Computed properties of Bi6SbAs3Se4 (P1)

This crystal was derived from Bi3Sb2Te2 (C2/m) by replacing Te by Se, then replacing 75% of the Sb by As in an ordered pattern.

We optimised the atoms and lattice with plane-wave PBEsol in VASP. For comparison we relaxed it with the machine-learned potential PET-MAD-S 1.6 and r2SCAN (VASP).

Computing times, on virtual CPUs of a shared Intel Xeon server
Method | k-points | One run
PBEsol (VASP) | 5×5×5 | 3.4 min on 8 CPUs
r2SCAN (VASP) | 5×5×5 | 4.4 min on 16 CPUs
PET-MAD-S 1.6 | n/a | under 1 s on 1 CPU
One run is the wall time to compute the 14-atom cell from scratch, at fixed geometry with those k-points, plus any analysis of its bands, orbitals and charges, which differs between methods.

The density of states is a broadened average over interpolated bands, and can be 20% or more from the value at the Fermi level itself. The k-mesh alone can make changes of about 3% in the density of states, so its trend here is hardly resolved. A review of the runs doubts the volume per atom and density of states from r2SCAN (VASP), as this method may have relaxed the cell to another structure than the given one.

Property | PBEsol | PET-MAD-S 1.6 | r2SCAN
Formation energy (eV/atom) | −0.098 | −0.147 | n/a
Volume per atom (Å³) | 28.86 | 30.23 | 30.47
Bulk modulus (GPa) | n/a | 33 | n/a
Density of states within 0.4 eV of E_F (states/eV per atom) | 0.32 | n/a | 0.21

It has no band gap in PBEsol, and the states at the Fermi level are mainly Bi p and Se p.

At 0 K, PET-MAD-S 1.6 finds no imaginary vibration at the zone centre. Its PBEsol energy of mixing from Bi3Sb2Se2 and Bi3As2Se2 in the C2/m structure is +4 meV/atom.

The crystal is triclinic (P1). Its primitive cell in extended XYZ format, in Å:
14
Lattice="7.2768 -2.1067 0.0412 -2.3947 4.2149 6.5684 -2.3967 -4.2192 6.5706" pbc="T T T"
As 0.004 -0.013 3.063
As -2.194 0.012 9.514
As 4.843 -2.12 3.623
Sb 2.486 -2.103 10.209
Se 2.849 0.011 6.388
Se 2.815 -4.227 6.395
Se -0.366 -2.106 6.804
Se -0.404 2.104 6.696
Bi -0.02 0.021 0.112
Bi 4.861 -2.127 6.588
Bi 3.552 -0.087 2.174
Bi 1.173 0.079 8.684
Bi -1.099 -2.128 10.982
Bi 1.294 -2.089 4.458